Relaxed structures: AlSn4

The outermost plane of Sn on both faces of a (001) film of AlSn4 was replaced by Ge, In or Pb. The film has 20 atoms in its cell. They relaxed, at the in-plane lattice that an earlier step gave it.

A (001) film of AlSn4, about 13 Å thick, relaxed in PBEsol:
20
Lattice="6.8632 0.0015 0 -2.9261 5.6201 0 0 0 25.1854" pbc="T T F"
Sn 0.175 3.082 6.698
Sn 2.299 5.349 6.698
Al -2.195 4.215 7.583
Sn 1.21 1.186 8.736
Sn 4.191 1.626 8.736
Sn -0.247 4.038 9.784
Sn 2.721 4.393 9.784
Al -0.732 1.405 10.88
Sn 1.68 0.287 12.124
Sn 3.72 2.525 12.124
Sn 0.217 3.097 13.061
Sn 2.257 5.335 13.061
Al -2.195 4.215 14.306
Sn 1.216 1.228 15.401
Sn 4.184 1.583 15.401
Sn -0.254 3.996 16.449
Sn 2.727 4.436 16.449
Al -0.732 1.405 17.602
Sn 1.638 0.272 18.488
Sn 3.762 2.539 18.488

A (001) film of AlSn4, about 13 Å thick, relaxed in r2SCAN:
20
Lattice="6.8632 0.0015 0 -2.9261 5.6201 0 0 0 25.1854" pbc="T T F"
Sn 0.153 3.106 6.608
Sn 2.321 5.326 6.608
Al -2.195 4.215 7.594
Sn 1.212 1.218 8.65
Sn 4.188 1.594 8.65
Sn -0.23 4.008 9.754
Sn 2.704 4.424 9.754
Al -0.732 1.405 10.862
Sn 1.671 0.305 12.102
Sn 3.729 2.506 12.102
Sn 0.208 3.116 13.084
Sn 2.266 5.316 13.084
Al -2.195 4.215 14.323
Sn 1.233 1.198 15.432
Sn 4.167 1.613 15.432
Sn -0.251 4.028 16.535
Sn 2.725 4.404 16.535
Al -0.732 1.405 17.591
Sn 1.616 0.296 18.577
Sn 3.784 2.516 18.577

A (001) film of AlSn4, about 13 Å thick, with Ge for the outermost Sn, relaxed in PBEsol:
20
Lattice="6.8632 0.0015 0 -2.9261 5.6201 0 0 0 24.7887" pbc="T T F"
Ge 0.233 3.429 6.982
Ge 2.241 5.003 6.982
Al -2.195 4.215 7.425
Sn 1.17 1.247 8.397
Sn 4.23 1.564 8.397
Sn -0.244 4.098 9.731
Sn 2.718 4.334 9.731
Al -0.732 1.405 10.625
Sn 1.617 0.356 11.889
Sn 3.784 2.455 11.889
Sn 0.154 3.167 12.9
Sn 2.32 5.265 12.9
Al -2.195 4.215 14.163
Sn 1.219 1.288 15.057
Sn 4.181 1.524 15.057
Sn -0.293 4.057 16.392
Sn 2.767 4.374 16.392
Al -0.732 1.405 17.364
Ge 1.696 0.619 17.807
Ge 3.704 2.193 17.807

A (001) film of AlSn4, about 13 Å thick, with Ge for the outermost Sn, relaxed in r2SCAN:
20
Lattice="6.8632 0.0015 0 -2.9261 5.6201 0 0 0 24.7887" pbc="T T F"
Ge 0.221 3.448 6.902
Ge 2.253 4.984 6.902
Al -2.195 4.215 7.432
Sn 1.176 1.261 8.275
Sn 4.224 1.55 8.275
Sn -0.208 3.98 9.703
Sn 2.682 4.451 9.703
Al -0.732 1.405 10.679
Sn 1.653 0.341 11.761
Sn 3.747 2.471 11.761
Sn 0.19 3.151 13.027
Sn 2.284 5.281 13.027
Al -2.195 4.215 14.11
Sn 1.255 1.17 15.086
Sn 4.145 1.641 15.086
Sn -0.287 4.072 16.513
Sn 2.761 4.36 16.513
Al -0.732 1.405 17.357
Ge 1.684 0.638 17.886
Ge 3.716 2.174 17.886

A (001) film of AlSn4, about 13 Å thick, with In for the outermost Sn, relaxed in PBEsol:
20
Lattice="6.8632 0.0015 0 -2.9261 5.6201 0 0 0 24.7887" pbc="T T F"
In 0.157 3.03 6.538
In 2.317 5.402 6.538
Al -2.195 4.215 7.448
Sn 1.229 1.124 8.601
Sn 4.171 1.688 8.601
Sn -0.219 3.933 9.607
Sn 2.693 4.499 9.607
Al -0.732 1.405 10.838
Sn 1.798 0.195 11.782
Sn 3.602 2.617 11.782
Sn 0.335 3.005 13.007
Sn 2.139 5.427 13.007
Al -2.195 4.215 13.951
Sn 1.244 1.123 15.181
Sn 4.156 1.689 15.181
Sn -0.234 3.934 16.188
Sn 2.708 4.498 16.188
Al -0.732 1.405 17.341
In 1.62 0.22 18.251
In 3.78 2.592 18.251

A (001) film of AlSn4, about 13 Å thick, with In for the outermost Sn, relaxed in r2SCAN:
20
Lattice="6.8632 0.0015 0 -2.9261 5.6201 0 0 0 24.7887" pbc="T T F"
In 0.093 3.04 6.414
In 2.381 5.392 6.414
Al -2.195 4.215 7.515
Sn 1.241 1.158 8.502
Sn 4.159 1.654 8.502
Sn -0.183 3.829 9.576
Sn 2.657 4.603 9.576
Al -0.732 1.405 10.925
Sn 1.82 0.196 11.66
Sn 3.58 2.616 11.66
Sn 0.357 3.006 13.129
Sn 2.117 5.426 13.129
Al -2.195 4.215 13.863
Sn 1.28 1.019 15.213
Sn 4.12 1.793 15.213
Sn -0.222 3.968 16.287
Sn 2.696 4.464 16.287
Al -0.732 1.405 17.274
In 1.556 0.23 18.374
In 3.844 2.582 18.374

A (001) film of AlSn4, about 13 Å thick, with Pb for the outermost Sn, relaxed in PBEsol:
20
Lattice="6.8632 0.0015 0 -2.9261 5.6201 0 0 0 24.7887" pbc="T T F"
Pb 0.076 2.875 6.357
Pb 2.398 5.556 6.357
Al -2.195 4.215 7.426
Sn 1.219 1.167 8.607
Sn 4.181 1.644 8.607
Sn -0.236 3.997 9.556
Sn 2.71 4.435 9.556
Al -0.732 1.405 10.744
Sn 1.734 0.243 11.906
Sn 3.666 2.569 11.906
Sn 0.271 3.053 12.883
Sn 2.203 5.379 12.883
Al -2.195 4.215 14.044
Sn 1.227 1.187 15.232
Sn 4.173 1.625 15.232
Sn -0.244 3.977 16.182
Sn 2.718 4.454 16.182
Al -0.732 1.405 17.362
Pb 1.539 0.065 18.431
Pb 3.861 2.746 18.431

A (001) film of AlSn4, about 13 Å thick, with Pb for the outermost Sn, relaxed in r2SCAN:
20
Lattice="6.8632 0.0015 0 -2.9261 5.6201 0 0 0 24.7887" pbc="T T F"
Pb 0.045 2.888 6.275
Pb 2.429 5.544 6.275
Al -2.195 4.215 7.447
Sn 1.224 1.19 8.531
Sn 4.176 1.621 8.531
Sn -0.224 3.979 9.541
Sn 2.698 4.453 9.541
Al -0.732 1.405 10.728
Sn 1.709 0.275 11.892
Sn 3.691 2.536 11.892
Sn 0.246 3.085 12.896
Sn 2.228 5.346 12.896
Al -2.195 4.215 14.061
Sn 1.239 1.169 15.247
Sn 4.161 1.643 15.247
Sn -0.239 4.001 16.258
Sn 2.713 4.431 16.258
Al -0.732 1.405 17.342
Pb 1.508 0.078 18.514
Pb 3.892 2.734 18.514
